CsCrV2O7 (P2/c)

The starting structure is Materials Project mp-1191871.

VASP relaxed the atoms and the lattice in PBE+U, with PBE PAW potentials (O, V_pv, Cr_pv, Cs_sv), a 520 eV cutoff, Gaussian smearing of 0.05 eV, U = 3.25 eV on V d, U = 3.7 eV on Cr d and 3×5×3 k-points along the computed cell's own vectors. r2SCAN was run once at that geometry, with no U, from the same starting spins. Its potential for Cr has the 3p shell in the core. The spins are collinear and spin–orbit coupling is left out, so no moment has an orbital part. An atom's moment is the part within a sphere round it, so the atoms' moments needn't add up to the cell's. In a test, such moments on V to Ni lay typically 0.2 to 0.4 μB from measured ordered moments. In a test, a search of spin orders like the one below ended with antiparallel spins for three in four known antiferromagnets, and with parallel ones for seven in eight ferromagnets.

Computing times, on virtual CPUs of a shared Intel Xeon server
Method | k-points | Work | Runs | Total CPU time
PBE+U (VASP) | 3×5×3 | 1 cell of 22 atoms, relaxed | 3 | 64 min
r2SCAN (VASP) | 3×5×3 | 1 cell of 22 atoms, fixed geometry | 1 | 57 min
A total includes any relaxation, mostly from another method's geometry, and further runs for band edges, spin states, other properties or references, whose cells and meshes can differ.

The PBE+U formation energy is against the pure elements, each relaxed by the same method but with no U on V or Cr. It includes the fitted corrections of Wang et al. (2021) that the Materials Project uses: −0.687 eV for each O, −1.700 eV for each V and −1.999 eV for each Cr. In a test on known compounds, such values lay typically 0.05 eV per atom from measured enthalpies, and over 0.18 in one case of ten. It doesn't show whether the crystal is stable against other compounds.

The crystal is monoclinic (P2/c). Its 22-atom cell in POSCAR format:
CsCrV2O7
1.0
9.0386 0 -0.0553
0 4.9847 0
-1.212 0 6.8976
O V Cr Cs
14 4 2 2
Direct
0.3266 0.1205 0.8738
0.6734 0.1205 0.6262
0.6734 0.8795 0.1262
0.3266 0.8795 0.3738
0.1041 0.8423 0.6096
0.8959 0.8423 0.8904
0.8959 0.1577 0.3904
0.1041 0.1577 0.1096
0.8089 0.3205 0.0259
0.1911 0.3205 0.4741
0.1911 0.6795 0.9741
0.8089 0.6795 0.5259
0 0.2841 0.75
0 0.7159 0.25
0.1578 0.9961 0.8728
0.8422 0.9961 0.6272
0.8422 0.0039 0.1272
0.1578 0.0039 0.3728
0 0.5 0
0 0.5 0.5
0.5 0.6228 0.75
0.5 0.3772 0.25

Spin moments in μB, in the same order of atoms:
PBE+U: −0.01 −0.01 −0.01 −0.01 −0.01 −0.01 −0.01 −0.01 −0.04 −0.04 −0.04 −0.04 −0.04 −0.04 0.08 0.08 0.08 0.08 2.92 2.92 0.00 0.00
r2SCAN: −0.01 −0.01 −0.01 −0.01 0.00 0.00 0.00 0.00 −0.04 −0.04 −0.04 −0.04 −0.02 −0.02 0.11 0.11 0.11 0.11 2.84 2.84 0.00 0.00

Net spin moment of the 22-atom cell: PBE+U gives 6.00 μB, r2SCAN gives 6.00 μB
Formation energy: PBE+U gives −2.373 eV/atom
Volume: PBE+U gives 14.11 Å³ per atom

In PBE+U the state given has parallel spins, and a gap at the computed k-points. Its spins started with sizes of 3 μB on V and 4 μB on Cr. The crystal was first relaxed from a start with parallel spins, and one other pattern of signs was then tried at that geometry. The first state is the one given. The other had antiparallel spins that cancel, and lay 7 meV per atom of Cr above it. So small a difference leaves the true order open. The relaxation kept the symmetry of the atoms and their starting spins. Any distortions of under 0.02 Å were then averaged out.